Relaxed structures: CdS

In CdS, one Cd atom in 16 was replaced by Zn or Ag. All runs used one cell of 32 atoms, in which the atoms and the lattice relaxed.

Ag substituting for Cd in CdS (Fm-3m), 1 in 16, spin-polarized, relaxed in PBEsol (VASP):
{"group": "Im-3m", "cell": {"a": 10.787}, "sites": [["Ag", "2a", 0, 0, 0], ["Cd", "6b", 0, 0, 0.5], ["Cd", "24h", 0, 0.2493, 0.2493], ["S", "8c", 0.25, 0.25, 0.25], ["S", "12d", 0, 0.25, 0.5], ["S", "12e", 0, 0, 0.25]]}
